Relaxed structures: Sc4VN5

Shear strain was applied to Sc4VN5 between [11-20] and [0001]. The strain is the decrease of the right angle between them, in hundredths of a radian. Indices refer to the conventional cell of the ordered crystal (R-3m). On the cubic axes of the simpler crystal in which Sc and V aren't told apart, [0001] is of the type <111> and [11-20] is of the type <110>. Only the atoms relaxed in the strained cells.

Sc4VN5 (R-3m), +6.75% shear strain between [11-20] and [0001], relaxed in PBEsol (VASP):
{"group": "P-1", "cell": {"a": 3.098, "b": 3.098, "c": 12.675, "alpha": 88.07, "beta": 84.92, "gamma": 60.03}, "sites": [["N", "1a", 0, 0, 0], ["N", "2i", 0.1972, 0.4017, 0.2062], ["N", "2i", 0.3956, 0.8021, 0.4119], ["Sc", "2i", 0.2017, 0.8999, 0.6917], ["Sc", "2i", 0.4005, 0.3002, 0.8971], ["V", "1g", 0, 0.5, 0.5]]}
